Tetragonal Y2TiAlN4 from first principles

Y2TiAlN4 was modelled from Ga3AlN4 (P-43m) by replacing Ga by Y, then replacing 33.3% of the Y by Ti in an ordered pattern.

How was it computed?
We optimised the atoms and lattice with plane-wave PBEsol in VASP, keeping the symmetry. For comparison we relaxed it with the machine-learned potential PET-MAD-S 1.6.

Computing times, on virtual CPUs of a shared server
Method | k-points | One run
PBEsol (VASP) | 7×7×7 | 2 min on 1 CPU
r2SCAN (VASP) | 7×7×7 | 4.8 min on 1 CPU
PET-MAD-S 1.6 | n/a | under 1 s on 1 CPU
One run is the wall time to compute the 8-atom cell from scratch, at fixed geometry with those k-points, plus any analysis of its bands, orbitals and charges, which differs between methods.

The density of states is a broadened average over interpolated bands, and can be 20% or more from the value at the Fermi level itself.

Where are the atoms?
The crystal is tetragonal (P-42m). Its primitive cell in POSCAR format:
Y2TiAlN4
1.0
-4.85 0 0
0 0 4.8296
0 4.85 0
N Al Ti Y
4 1 1 2
Direct
0.2494 0.2006 0.7506
0.2494 0.7994 0.2494
0.7506 0.7994 0.7506
0.7506 0.2006 0.2494
0 0 0
0.5 0 0.5
0.5 0.5 0
0 0.5 0.5

What does the calculation predict?
Property | Method and value
Formation energy (eV/atom) | PBEsol gives −1.378, PET-MAD-S 1.6 gives −1.558
Volume per atom (Å³) | PBEsol gives 14.20, PET-MAD-S 1.6 gives 14.38
Bulk modulus (GPa) | PET-MAD-S 1.6 gives 147
Density of states within 0.4 eV of E_F (states/eV per atom) | PBEsol gives 0.31

It has no band gap in PBEsol, and the states at the Fermi level are mainly Ti d and Y d.

What is known of its stability?
At 0 K, PET-MAD-S 1.6 finds no imaginary vibration in a supercell of 64 atoms. Its PBEsol energy of mixing from Y3AlN4 and Ti3AlN4 in the P-43m structure is +34 meV/atom.